Crystal record: Eu2PtCu2Si5 (Ibam)

The starting structure is that of Pr2Pt3Si5 (Ibam), with Pr replaced by Eu, and the Pt on one of its sites replaced by Cu.

Method
VASP relaxed the atoms and the lattice in PBE+U, with PBE PAW potentials (Si, Cu, Eu, Pt), a 520 eV cutoff, Gaussian smearing of 0.1 eV, U = 6 eV on Eu f and 5×5×5 k-points along the computed cell's own vectors. The spins are collinear and spin–orbit coupling is left out, so no moment has an orbital part. An atom's moment is the part within a sphere round it, so the atoms' moments needn't add up to the cell's. In a test, a search of spin orders like the one below ended with antiparallel spins for three in four known antiferromagnets, and with parallel ones for seven in eight ferromagnets.

Computing times, on virtual CPUs of a shared server
Method | k-points | Work | Runs | Total CPU time
PBE+U (VASP) | 5×5×5 | 1 cell of 20 atoms, relaxed | 5 | 34 h
A total includes any relaxation, mostly from another method's geometry, and further runs for band edges, spin states, other properties or references, whose cells and meshes can differ.

The PBE+U formation energy is against the pure elements, each relaxed by the same method, and has no fitted corrections. In a test on known compounds, such values lay typically 0.05 eV per atom from measured enthalpies, and over 0.18 in one case of ten. It doesn't show whether the crystal is stable against other compounds.

Structure
The crystal is orthorhombic, Ibam (No. 72), with a = 10.090 Å, b = 11.670 Å, c = 5.930 Å. These and the sites are of the conventional cell, and the computed one has 20 atoms.

Element | Site | Position | Spin moment in PBE+U (μB)
Si | 4b | 0, 1/2, 1/4 | −0.02
Si | 8g | 0, 0.2351, 1/4 | −0.02
Si | 8j | 0.3544, 0.3840, 0 | −0.02
Cu | 8j | 0.1174, 0.3669, 0 | −0.01
Eu | 8j | 0.2644, 0.1280, 0 | 6.68
Pt | 4a | 0, 0, 1/4 | −0.02

Results
Property | Method and value
Net spin moment of the 20-atom cell | PBE+U gives 27.90 μB
Formation energy | PBE+U gives −0.477 eV/atom
Volume | PBE+U gives 17.46 Å³ per atom

In PBE+U the state given has parallel spins, and no gap or one of under 0.1 eV. Its spins started with sizes of 7 μB on Eu. The crystal was first relaxed from a start with parallel spins, and two other patterns of signs were then tried at that geometry. The first state is the one given. The nearest other had antiparallel spins that cancel, and lay within 1 meV per atom of Eu of it, above or below. So small a difference leaves the true order open. The relaxation kept the symmetry of the atoms and their starting spins. Any distortions of under 0.02 Å were then averaged out.